Relaxed structures: PtSi

Films of PtSi with (001) faces were cut to different thicknesses. Each has the bulk's composition, and bare surfaces. The in-plane lattice was held at the bulk's, and all atoms relaxed.

The (001) surface of PtSi (Pnma), 15.0 Å film, relaxed in PBE:
20
Lattice="5.6611 0 0 0 3.625 0 0 0 27.0025" pbc="T T F"
Si 3.897 0.906 6.472
Pt 5.646 2.719 7.365
Pt 2.886 2.719 7.77
Si 1.141 0.906 8.371
Si 4.594 2.719 9.521
Pt 2.787 0.906 10.176
Pt 5.612 0.906 10.847
Si 1.769 2.719 11.48
Si 3.832 0.906 12.496
Pt 0.016 2.719 13.187
Pt 2.847 2.719 13.815
Si 1.001 0.906 14.507
Si 4.6 2.719 15.522
Pt 2.782 0.906 16.156
Pt 5.617 0.906 16.826
Si 1.763 2.719 17.482
Si 3.972 0.906 18.631
Pt 0.056 2.719 19.232
Pt 2.815 2.719 19.637
Si 1.066 0.906 20.53
